Crystal record: Ti3Cu2Al3 (P3m1)

Ti3Cu2Al3 was derived from Ta3Cu2Al3 (P3m1; itself made from IrAl3 by substitution) by replacing Ta by Ti.

We optimised the atoms and lattice with plane-wave r2SCAN in our DFT code, keeping the symmetry. We then ran the hybrid HSE06 (our DFT code) on the result. For comparison we relaxed it with PBEsol (our DFT code).

Computing times, on virtual CPUs of a shared AMD EPYC server
Method | k-points | One run
r2SCAN (our DFT code) | 10×10×5 | 83 s on 2 CPUs
PBEsol (our DFT code) | 10×10×5 | 78 s on 1 CPU
revTPSS (VASP) | 10×10×5 | not given
HSE06 (our DFT code) | 8×8×4 | 2.7 min on 8 CPUs
One run is the wall time to compute the 8-atom cell from scratch, at fixed geometry with those k-points, plus any analysis of its bands, orbitals and charges, which differs between methods.

r2SCAN tends to overstate a metal's moments. HSE06 tends to make a metal's bands too wide and its moments too large, so a GGA is often nearer to measurement. Bulk Ti3Cu2Al3 was computed with parallel spins. At its relaxed geometry under PBEsol, the lower of two antiparallel starts ends within 15 meV per magnetic atom, so the true order is left open. That test may not hold for r2SCAN, which finds much larger moments.

Method | Formation energy (eV/atom) | Spin moment per atom (μB) | Volume per atom (Å³) | Bulk modulus (GPa)
r2SCAN | −0.197 | 0.31 | 15.71 | n/a
HSE06 | n/a | 0.34 | n/a | n/a
PBEsol | −0.165 | 0.13 | 15.34 | 110

It has no band gap in r2SCAN, and the states at the Fermi level are mainly Ti d. It has none in HSE06 either. The force field EAM disagrees on the volume per atom, giving 17.38 Å³.

At 0 K, PBEsol finds no imaginary vibration at the zone centre.

data_Ti3Cu2Al3
_symmetry_space_group_name_H-M 'P3m1'
_symmetry_Int_Tables_number 156
_cell_length_a 4.282
_cell_length_b 4.282
_cell_length_c 7.917
_cell_angle_alpha 90
_cell_angle_beta 90
_cell_angle_gamma 120
loop_
_atom_site_label
_atom_site_fract_x
_atom_site_fract_y
_atom_site_fract_z
Al1 0 0 0.3195
Al2 0.6667 0.3333 0.0904
Al3 0.3333 0.6667 0.9043
Cu1 0.3333 0.6667 0.22
Cu2 0.6667 0.3333 0.7803
Ti1 0 0 0.6888
Ti2 0.3333 0.6667 0.5585
Ti3 0.6667 0.3333 0.4382